Computed properties of Mn2Co (P-3m1)

This crystal was built from Fe2Co (P-3m1) by replacing Fe by Mn.

Method
Structure relaxed by PBEsol in a DFT program. Relaxed separately: r2SCAN.

Computing times, on virtual CPUs of a shared Intel Xeon server
Method | k-points | One run
PBEsol | 10×10×7 | 83 s on 1 CPU
r2SCAN | 10×10×7 | 95 s on 1 CPU
PBEsol+DMFT (w2dynamics) | 16×16×12 | not given
One run is the wall time to compute the 6-atom cell from scratch, at fixed geometry with those k-points, plus any analysis of its bands, orbitals and charges, which differs between methods. DMFT's k-points and times are for primitive cells, which can have fewer atoms, and one run covers its bands and all the iterations of its loop.

The density of states is a broadened average over interpolated bands, and can be 20% or more from the value at the Fermi level itself. Bulk Mn2Co was computed with parallel spins. At its relaxed geometry under PBEsol, one antiparallel start ends about 75 meV per magnetic atom higher, and no other order was tried.

Structure
The crystal is trigonal (P-3m1). Its primitive cell in POSCAR format:
Mn2Co
1.0
-1.9889 -3.4449 0
3.9779 0 0
0 0 4.8729
Mn Co
4 2
Direct
0 0 0
0 0 0.5
0.3333 0.6667 0.1683
0.6667 0.3333 0.8317
0.3333 0.6667 0.6686
0.6667 0.3333 0.3314

Stability
At 0 K, PBEsol finds no imaginary vibration at the zone centre. The machine-learned potential SevenNet-l3i5 relaxes the crystal into a higher symmetry, or very nearly so. In PBEsol it is unstable against its elements.

Properties
Property | Method and value
Spin moment per atom (μB) | r2SCAN gives 2.76
Density of states at E_F (states/eV per atom) | r2SCAN gives 0.96

The hybrid HSE06 in a DFT program has no result, as its electronic state failed the program's own checks. Dynamical mean-field theory (PBEsol+DMFT in w2dynamics; U = 7.3 eV and J = 0.88 eV on Co d; U = 6 eV and J = 0.76 eV on Mn d) describes the paramagnet at 600 K. Such results depend on U and J. The paramagnet is a bad metal, in which d electrons of Mn scatter too strongly to form quasiparticles, so it has no mass enhancement. It has unscreened d moments of up to 2.8 μB.